Crystal record: K2MgSnO4 (F-43m)

The starting structure is that of RbAlO2 (Fd-3m), with Rb replaced by K and Al replaced by equal parts of Mg and Sn in one ordered arrangement.

Method
We optimised the atoms and lattice with plane-wave PBE in VASP, keeping the symmetry. We then ran the hybrid HSE06@PBE (GPAW) and mBJ (VASP) on the result. For comparison we relaxed it with the machine-learned potential MACE-MPA-0.

Computing times, on virtual CPUs of a shared server
Method | k-points | One run
PBE (VASP) | 5×5×5 | not given
mBJ (VASP) | 5×5×5 | not given
HSE06@PBE (GPAW) | 3×3×3 | 84 s on 4 CPUs
MACE-MPA-0 | n/a | under 1 s on 1 CPU
One run is the wall time to compute the 8-atom cell from scratch, at fixed geometry with those k-points, plus any analysis of its bands, orbitals and charges, which differs between methods.

A machine-learned potential finds that this structure, once disturbed, distorts and gains at least 203 meV per atom.

Structure
The crystal is cubic (F-43m). Its primitive cell in POSCAR format:
K2MgSnO4
1.0
0 4.4429 4.4429
4.4429 0 4.4429
4.4429 4.4429 0
O Mg K Sn
4 1 2 1
Direct
0.8762 0.8762 0.8762
0.3714 0.8762 0.8762
0.8762 0.3714 0.8762
0.8762 0.8762 0.3714
0 0 0
0.25 0.25 0.25
0.5 0.5 0.5
0.75 0.75 0.75

Stability
At 0 K, MACE-MPA-0 finds it unstable, with imaginary vibration at the zone centre (down to 168i cm⁻¹).

Properties
Property | Method and value
Band gap (eV) | PBE gives 1.77, HSE06@PBE gives 3.32, mBJ gives 4.29
Formation energy (eV/atom) | PBE gives −1.667, MACE-MPA-0 gives −1.816
Volume per atom (Å³) | PBE gives 21.92, MACE-MPA-0 gives 22.25
Harmonic-mean electron mass (m_e) | PBE gives 0.395, mBJ gives 0.574

In PBE the gap is direct; the valence edge is mainly O p.